Relaxed structures: Cu4O3

In Cu4O3, one Cu atom in 16 (4-fold site) was replaced by P or W. All runs used one cell of 28 atoms, in which the atoms and the lattice relaxed.

P substituting for Cu (4-fold site) in Cu4O3 (I41/amd), 1 in 16, spin-polarized, relaxed in r2SCAN:
28
Lattice="2.8309 2.8015 -5.1273 2.9332 2.5416 5.0298 6.0953 -5.7023 0.2231" pbc="T T T"
O 5.997 0.095 -4.754
Cu 5.976 -1.409 -3.553
Cu 6.254 1.473 -3.127
O 2.959 2.676 -2.587
O 5.989 -2.835 -2.247
O 6.03 -0.092 -2.134
Cu 4.268 -0.032 -1.649
Cu 4.5 2.563 -1.369
Cu 7.494 -2.934 -1.102
Cu 7.484 2.535 -1.096
Cu 10.087 -0.325 -1.01
Cu 4.576 -2.807 -0.918
Cu 7.331 -0.201 -0.862
O 2.616 0.045 -0.782
O 2.842 2.412 0.024
O 5.899 2.472 -0.042
O 8.781 -0.361 0.236
O 6.081 -2.951 0.369
P 2.489 0.941 0.548
Cu 5.877 3.816 1.236
Cu 5.915 1.152 1.334
Cu 6.395 -4.498 1.427
O 3.703 0.433 1.373
Cu 8.759 -1.775 1.566
Cu 6.06 -1.564 1.568
O 6.062 -0.127 2.732
O 8.449 -3.176 2.797
Cu 3.951 2.459 3.369

W substituting for Cu (4-fold site) in Cu4O3 (I41/amd), 1 in 16, spin-polarized, relaxed in r2SCAN:
28
Lattice="2.9704 3.1545 -5.0596 2.9865 2.7877 4.8465 5.8564 -5.8448 0.2304" pbc="T T T"
O 5.946 0.181 -4.911
Cu 2.96 1.635 -3.766
Cu 5.888 -1.287 -3.651
Cu 6.004 1.576 -3.645
O 8.836 -2.698 -2.504
O 5.92 0.093 -2.285
Cu 10.274 0.1 -1.267
Cu 4.453 3.029 -1.343
Cu 7.446 3.013 -1.274
Cu 7.317 -2.8 -1.18
Cu 1.475 0.058 -1.236
Cu 4.489 0.114 -1.188
Cu 7.381 0.107 -1.227
Cu 4.403 -2.864 -1.121
O 2.961 0.114 -0.188
O 8.843 0.12 -0.17
O 2.927 2.872 -0.124
O 5.926 2.911 0.049
O 5.89 -2.967 0.235
Cu 8.759 -1.363 1.19
W 2.968 1.452 1.187
Cu 5.718 1.466 1.204
Cu 5.896 -1.471 1.302
Cu 6.074 -4.407 1.401
O 5.902 0.026 2.37
O 3.009 0.032 2.498
O 8.816 0.032 2.456
O 2.975 2.79 2.563
